Crystal record: LaHI2 (P63/mmc)

The starting structure is a calculated one, made by putting other elements into a structure from the Materials Project or the Crystallography Open Database and relaxing it with the learned potential PET-OMat.

Method
Our DFT code relaxed the cell in rVV10, with our DFT code's soft PAW datasets, plane waves to 420 eV, Gaussian smearing of 0.1 eV. That geometry also served for the hybrid HSE06+D3(BJ) (our DFT code) and rVV10+SOC (VASP).

Computing times, on virtual CPUs of a shared AMD EPYC server
Method | k-points | One run
rVV10 (our DFT code) | 10×10×2 | 32 s on 1 CPU
rVV10+SOC (VASP) | 10×10×2 | not given
r2SCAN+D3(BJ) (VASP) | 10×10×2 | not given
SCAN+rVV10 (VASP) | 10×10×2 | not given
HSE12s (VASP) | 6×6×1 | not given
HSE06+D3(BJ) (our DFT code) | 10×10×2 | 2.2 min on 6 CPUs
HSE06+BSE (VASP) | 7×7×2 | not given
One run is the wall time to compute the 8-atom cell from scratch, at fixed geometry with those k-points, plus any analysis of its bands, orbitals and charges, which differs between methods. The time of a method with +BSE in its name includes its semilocal bands and screening, but not the run whose gap it borrows.

The formation energy's elemental references include the I2 molecule. The geometry comes from the rVV10 functional, which tends to make lattice constants too large, by up to about 3%.

Structure
The crystal is hexagonal (P63/mmc). Its primitive cell in POSCAR format:
LaHI2
1.0
4.2447 0 0
-2.1223 3.676 0
0 0 15.465
H I La
2 4 2
Direct
0.3333 0.6667 0.25
0.6667 0.3333 0.75
0.3333 0.6667 0.6069
0.6667 0.3333 0.3931
0.6667 0.3333 0.1069
0.3333 0.6667 0.8931
0 0 0.25
0 0 0.75

Properties
Property | rVV10 | HSE06+D3(BJ) | rVV10+SOC
Band gap (eV) | 2.81 | 3.89 | 2.66
Formation energy (eV/atom) | −1.592 | n/a | n/a
Volume per atom (Å³) | 30.16 | n/a | n/a
Bulk modulus (GPa) | 26 | n/a | n/a
Harmonic-mean electron mass (m_e) | 1.449 | 0.910 | 1.508

In rVV10 the gap is direct; the valence edge is mainly I p and H s; the conduction edge is mainly La f and La d. LDA in the program GPAW disagrees on the volume per atom, giving 27.84 Å³. Excitons were added by the Bethe-Salpeter equation (HSE06+BSE, in VASP), on PBEsol bands moved rigidly to the gap of HSE06+D3(BJ). The equation's k-mesh and limited bands can put its refractive index 5% off, or 10% near the absorption edge. HSE06's gap is often 1 to 3 eV too narrow in a wide-gap crystal, and about 1 eV in a thin film, which puts the excitons too low by as much, and an index up to 15% too high. In HSE06+BSE, the mean refractive index at 589 nm is 2.49.

Stability
At 0 K, rVV10 finds no imaginary vibration at the zone centre.